KYHf2O6 (Fm-3m)

KYHf2O6 was built from KLaHf2O6 (Fm-3m) by replacing La by Y.

Our DFT code relaxed the cell in PBE, with our DFT code's soft PAW datasets, plane waves to 420 eV, Gaussian smearing of 0.1 eV. That geometry also served for the hybrid HSE06@PBE (GPAW). A copy was also relaxed with the machine-learned potential MACE-MPA-0.

Computing times, on virtual CPUs of a shared Intel Xeon (Granite Rapids) server
Method | k-points | One run
PBE (our DFT code) | 7×7×7 | 35 s on 1 CPU
r2SCAN (VASP) | 7×7×7 | not given
HSE06@PBE (GPAW) | 4×4×4 | not given
MACE-MPA-0 | n/a | 1.3 s on 1 CPU
One run is the wall time to compute the 10-atom cell from scratch, at fixed geometry with those k-points, plus any analysis of its bands, orbitals and charges, which differs between methods.

A machine-learned potential finds that this structure, once disturbed, distorts and gains at least 200 meV per atom.

The crystal is cubic (Fm-3m). Its primitive cell in JSON:
{"lattice_angstrom": [[0.0, 4.1175, 4.1175], [4.1175, 0.0, 4.1175], [4.1175, 4.1175, 0.0]], "species": ["O", "O", "O", "O", "O", "O", "K", "Y", "Hf", "Hf"], "fractional": [[0.5, 0.5, 0.0], [0.0, 0.0, 0.5], [0.0, 0.5, 0.5], [0.5, 0.0, 0.0], [0.5, 0.0, 0.5], [0.0, 0.5, 0.0], [0.0, 0.0, 0.0], [0.5, 0.5, 0.5], [0.25, 0.25, 0.25], [0.75, 0.75, 0.75]]}

At 0 K, PBE finds it unstable, with imaginary vibration at the zone centre (down to 289i cm⁻¹).

Property | Method and value
Band gap (eV) | PBE gives 2.60, HSE06@PBE gives 4.45
Formation energy (eV/atom) | PBE gives −2.977, MACE-MPA-0 gives −3.214
Volume per atom (Å³) | PBE gives 13.96, MACE-MPA-0 gives 13.84
Bulk modulus (GPa) | PBE gives 165, MACE-MPA-0 gives 164
Harmonic-mean electron mass (m_e) | PBE gives 0.545

In PBE the gap is direct; the valence edge is mainly O p; the conduction edge is mainly Y d and Hf d.